Crystal record: PbFeTaO5 (C2/c)

The starting structure is that of CaAlTaO5 (C2/c), with Al replaced by Fe, and Ca replaced by Pb.

Method
VASP relaxed the atoms and the lattice in PBE+U, with PBE PAW potentials (O, Fe_pv, Ta_pv, Pb_d), a 520 eV cutoff, Gaussian smearing of 0.05 eV, U = 5.3 eV on Fe d and 4×4×3 k-points along the computed cell's own vectors. r2SCAN was run once at that geometry, with no U, from the same starting spins. The spins are collinear and spin–orbit coupling is left out, so no moment has an orbital part. An atom's moment is the part within a sphere round it, so the atoms' moments needn't add up to the cell's. In a test, such moments on V to Ni lay typically 0.2 to 0.4 μB from measured ordered moments. In a test, a search of spin orders like the one below ended with antiparallel spins for three in four known antiferromagnets, and with parallel ones for seven in eight ferromagnets.

Computing times, on virtual CPUs of a shared Intel Xeon server
Method | k-points | Work | Runs | Total CPU time
PBE+U (VASP) | 4×4×3 | 1 cell of 16 atoms, relaxed | 5 | 40 min
r2SCAN (VASP) | 4×4×3 | 1 cell of 16 atoms, fixed geometry | 1 | 24 min
A total includes any relaxation, mostly from another method's geometry, and further runs for band edges, spin states, other properties or references, whose cells and meshes can differ.

The PBE+U formation energy is against the pure elements, each relaxed by the same method but with no U on Fe. It includes the fitted corrections of Wang et al. (2021) that the Materials Project uses: −0.687 eV for each O and −2.256 eV for each Fe. In a test on known compounds, such values lay typically 0.05 eV per atom from measured enthalpies, and over 0.18 in one case of ten. It doesn't show whether the crystal is stable against other compounds.

Results
Net spin moment of the 16-atom cell: PBE+U gives 0.00 μB, r2SCAN gives 0.00 μB
Formation energy: PBE+U gives −2.400 eV/atom
Volume: PBE+U gives 14.66 Å³ per atom

In PBE+U the state given has antiparallel spins that cancel, and a gap at the computed k-points. Its spins started with sizes of 5 μB on Fe. The crystal was first relaxed from a start with parallel spins, and one other pattern of signs was then tried at that geometry. That lay 13 meV per atom of Fe below the first state, so it was relaxed in its turn and is the one given. The first had parallel spins, with a net moment of 10.00 μB for this cell. An order that wasn't tried may lie lower. The relaxation kept the symmetry of the atoms and their starting spins. Any distortions of under 0.02 Å were then averaged out.

Structure
The crystal is monoclinic (C2/c). Its 16-atom cell in extended XYZ format, in Å:
16
Lattice="3.5843 -4.7217 -0.0047 3.5843 4.7217 -0.0047 -3.2467 0 6.934" pbc="T T T"
O 2.773 4.182 1.729
O 1.149 -4.182 5.196
O -0.001 2.836 6.264
O 2.299 2.836 4.128
O 3.923 -2.836 0.661
O 1.623 -2.836 2.797
O 1.798 -0.548 0.652
O 3.747 -0.548 2.805
O 2.124 0.548 6.272
O 0.174 0.548 4.119
Fe 2.773 -1.745 1.729
Fe 1.149 1.745 5.196
Ta -1.623 0 3.467
Ta 0 0 0
Pb 2.773 1.665 1.729
Pb 1.149 -1.665 5.196

Spin moments in μB, in the same order of atoms:
PBE+U: −0.01 0.01 −0.10 −0.10 0.10 0.10 0.13 0.13 −0.13 −0.13 4.22 −4.22 0.00 0.00 0.00 0.00
r2SCAN: −0.01 0.01 −0.13 −0.13 0.13 0.13 0.17 0.17 −0.17 −0.17 4.01 −4.01 0.00 0.00 0.00 0.00